Relaxed structures: K2CaBr4

In K2CaBr4, a fraction x of the Br atoms was replaced by I. Every composition used one cell of 7 atoms with 4 of these sites, and the atoms and the lattice relaxed.

K2CaIBr3 (Cm), relaxed in PBEsol:
{"group": "Cm", "cell": {"a": 13.633, "b": 4.293, "c": 9.236, "beta": 118.42}, "sites": [["Br", "2a", 0.1575, 0.5, 0.0562], ["Br", "2a", 0.3423, 0, 0.9344], ["Br", "2a", 0.4414, 0.5, 0.6489], ["Ca", "2a", 0.4975, 0.5, 0.9855], ["I", "2a", 0.0705, 0, 0.3561], ["K", "2a", 0.1479, 0.5, 0.6923], ["K", "2a", 0.3428, 0, 0.3266]]}

K2CaI2Br2 (Cm), relaxed in PBEsol:
{"group": "Cm", "cell": {"a": 14.289, "b": 4.406, "c": 9.237, "beta": 118.91}, "sites": [["Br", "2a", 0.0515, 0, 0.3515], ["Br", "2a", 0.3446, 0, 0.9407], ["Ca", "2a", 0.4935, 0.5, 0.0119], ["I", "2a", 0.1609, 0.5, 0.067], ["I", "2a", 0.4286, 0.5, 0.6434], ["K", "2a", 0.1585, 0.5, 0.6697], ["K", "2a", 0.3623, 0, 0.316]]}

K2CaI3Br (Cm), relaxed in PBEsol:
{"group": "Cm", "cell": {"a": 14.021, "b": 4.454, "c": 9.563, "beta": 118.08}, "sites": [["Br", "2a", 0.3449, 0, 0.9414], ["Ca", "2a", 0.4909, 0.5, 0.9978], ["I", "2a", 0.0653, 0, 0.3557], ["I", "2a", 0.1611, 0.5, 0.0563], ["I", "2a", 0.4273, 0.5, 0.6441], ["K", "2a", 0.1588, 0.5, 0.6834], ["K", "2a", 0.3518, 0, 0.3213]]}
